Relaxed structures: Mo2S3Se

In Mo2S3Se, every Mo atom was replaced by W or Re. Each began in the structure of Mo2S3Se, and the atoms and the lattice relaxed within its symmetry.

Mo2S3Se (P3m1), relaxed in rVV10:
{"group": "P3m1", "cell": {"a": 3.249, "c": 12.593}, "sites": [["Mo", "1a", 0, 0, 0.7471], ["Mo", "1c", "2/3", "1/3", 0.2579], ["S", "1a", 0, 0, 0.3811], ["S", "1c", "2/3", "1/3", 0.6226], ["S", "1c", "2/3", "1/3", 0.8713], ["Se", "1a", 0, 0, 0.12]]}

W2S3Se (P3m1), relaxed in rVV10:
{"group": "P3m1", "cell": {"a": 3.247, "c": 12.655}, "sites": [["S", "1a", 0, 0, 0.3811], ["S", "1c", "2/3", "1/3", 0.6227], ["S", "1c", "2/3", "1/3", 0.8714], ["Se", "1a", 0, 0, 0.1198], ["W", "1a", 0, 0, 0.7471], ["W", "1c", "2/3", "1/3", 0.2578]]}

Re2S3Se (P3m1), spin-polarized, unstable to distortion according to a learned potential, relaxed in rVV10:
{"group": "P3m1", "cell": {"a": 3.253, "c": 12.404}, "sites": [["Re", "1a", 0, 0, 0.7469], ["Re", "1c", "2/3", "1/3", 0.2612], ["S", "1a", 0, 0, 0.3809], ["S", "1c", "2/3", "1/3", 0.6249], ["S", "1c", "2/3", "1/3", 0.872], ["Se", "1a", 0, 0, 0.1141]]}
